Relaxed structures: SrPd4In

One point defect at a time was put into SrPd4In: Pd-on-Sr antisite; Sr-on-In antisite; Pd-on-In antisite. The perfect cell has 24 atoms. Its lattice was held, and the atoms relaxed.

SrPd4In (F-43m), relaxed in BEEF-vdW (VASP):
{"group": "F-43m", "cell": {"a": 7.822}, "sites": [["In", "4d", 0.25, 0.25, 0.75], ["Pd", "16e", 0.1244, 0.1244, 0.3756], ["Sr", "4a", 0, 0, 0]]}

A neutral Pd-on-Sr antisite in SrPd4In (F-43m), 24-atom cell, relaxed in r2SCAN (our DFT code):
{"group": "P-43m", "cell": {"a": 7.673}, "sites": [["In", "4e", 0.211, 0.211, 0.789], ["Pd", "1a", 0, 0, 0], ["Pd", "4e", 0.3756, 0.3756, 0.3756], ["Pd", "12i", 0.1236, 0.1236, 0.373], ["Sr", "3c", 0, 0.5, 0.5]]}

A neutral Pd-on-Sr antisite in SrPd4In (F-43m), 24-atom cell, relaxed in PBEsol (VASP):
{"group": "P-43m", "cell": {"a": 7.604}, "sites": [["In", "4e", 0.2152, 0.2152, 0.7848], ["Pd", "1a", 0, 0, 0], ["Pd", "4e", 0.3756, 0.3756, 0.3756], ["Pd", "12i", 0.1235, 0.1235, 0.3728], ["Sr", "3c", 0, 0.5, 0.5]]}

A neutral Pd-on-Sr antisite in SrPd4In (F-43m), 24-atom cell, relaxed in BEEF-vdW (VASP):
{"group": "P-43m", "cell": {"a": 7.822}, "sites": [["In", "4e", 0.2131, 0.2131, 0.7869], ["Pd", "1a", 0, 0, 0], ["Pd", "4e", 0.3754, 0.3754, 0.3754], ["Pd", "12i", 0.1237, 0.1237, 0.373], ["Sr", "3c", 0, 0.5, 0.5]]}

A neutral Pd-on-Sr antisite in SrPd4In (F-43m), 24-atom cell, relaxed in r2SCAN+rVV10 (our DFT code):
{"group": "P-43m", "cell": {"a": 7.632}, "sites": [["In", "4e", 0.213, 0.213, 0.787], ["Pd", "1a", 0, 0, 0], ["Pd", "4e", 0.3756, 0.3756, 0.3756], ["Pd", "12i", 0.1236, 0.1236, 0.3731], ["Sr", "3c", 0, 0.5, 0.5]]}

A neutral Sr-on-In antisite in SrPd4In (F-43m), 24-atom cell, relaxed in r2SCAN (our DFT code):
{"group": "P-43m", "cell": {"a": 7.673}, "sites": [["In", "3d", 0, 0, 0.5], ["Pd", "4e", 0.1255, 0.1255, 0.1255], ["Pd", "12i", 0.1203, 0.3718, 0.3718], ["Sr", "1b", 0.5, 0.5, 0.5], ["Sr", "4e", 0.2461, 0.2461, 0.7539]]}

A neutral Sr-on-In antisite in SrPd4In (F-43m), 24-atom cell, relaxed in PBEsol (VASP):
{"group": "P-43m", "cell": {"a": 7.604}, "sites": [["In", "3d", 0, 0, 0.5], ["Pd", "4e", 0.1255, 0.1255, 0.1255], ["Pd", "12i", 0.1203, 0.3719, 0.3719], ["Sr", "1b", 0.5, 0.5, 0.5], ["Sr", "4e", 0.2468, 0.2468, 0.7532]]}

A neutral Sr-on-In antisite in SrPd4In (F-43m), 24-atom cell, relaxed in BEEF-vdW (VASP):
{"group": "P-43m", "cell": {"a": 7.822}, "sites": [["In", "3d", 0, 0, 0.5], ["Pd", "4e", 0.1256, 0.1256, 0.1256], ["Pd", "12i", 0.1213, 0.3726, 0.3726], ["Sr", "1b", 0.5, 0.5, 0.5], ["Sr", "4e", 0.2451, 0.2451, 0.7549]]}

A neutral Sr-on-In antisite in SrPd4In (F-43m), 24-atom cell, relaxed in r2SCAN+rVV10 (our DFT code):
{"group": "P-43m", "cell": {"a": 7.632}, "sites": [["In", "3d", 0, 0, 0.5], ["Pd", "4e", 0.1255, 0.1255, 0.1255], ["Pd", "12i", 0.1203, 0.3718, 0.3718], ["Sr", "1b", 0.5, 0.5, 0.5], ["Sr", "4e", 0.2465, 0.2465, 0.7535]]}

A neutral Pd-on-In antisite in SrPd4In (F-43m), 24-atom cell, relaxed in r2SCAN (our DFT code):
{"group": "P-43m", "cell": {"a": 7.673}, "sites": [["In", "3d", 0, 0, 0.5], ["Pd", "1b", 0.5, 0.5, 0.5], ["Pd", "4e", 0.1249, 0.1249, 0.1249], ["Pd", "12i", 0.1218, 0.3719, 0.3719], ["Sr", "4e", 0.2605, 0.2605, 0.7395]]}

A neutral Pd-on-In antisite in SrPd4In (F-43m), 24-atom cell, relaxed in PBEsol (VASP):
{"group": "P-43m", "cell": {"a": 7.604}, "sites": [["In", "3d", 0, 0, 0.5], ["Pd", "1b", 0.5, 0.5, 0.5], ["Pd", "4e", 0.1252, 0.1252, 0.1252], ["Pd", "12i", 0.1231, 0.3728, 0.3728], ["Sr", "4e", 0.2593, 0.2593, 0.7407]]}

A neutral Pd-on-In antisite in SrPd4In (F-43m), 24-atom cell, relaxed in BEEF-vdW (VASP):
{"group": "P-43m", "cell": {"a": 7.822}, "sites": [["In", "3d", 0, 0, 0.5], ["Pd", "1b", 0.5, 0.5, 0.5], ["Pd", "4e", 0.1249, 0.1249, 0.1249], ["Pd", "12i", 0.1222, 0.3724, 0.3724], ["Sr", "4e", 0.2603, 0.2603, 0.7397]]}

A neutral Pd-on-In antisite in SrPd4In (F-43m), 24-atom cell, relaxed in r2SCAN+rVV10 (our DFT code):
{"group": "P-43m", "cell": {"a": 7.632}, "sites": [["In", "3d", 0, 0, 0.5], ["Pd", "1b", 0.5, 0.5, 0.5], ["Pd", "4e", 0.125, 0.125, 0.125], ["Pd", "12i", 0.1221, 0.3721, 0.3721], ["Sr", "4e", 0.2601, 0.2601, 0.7399]]}
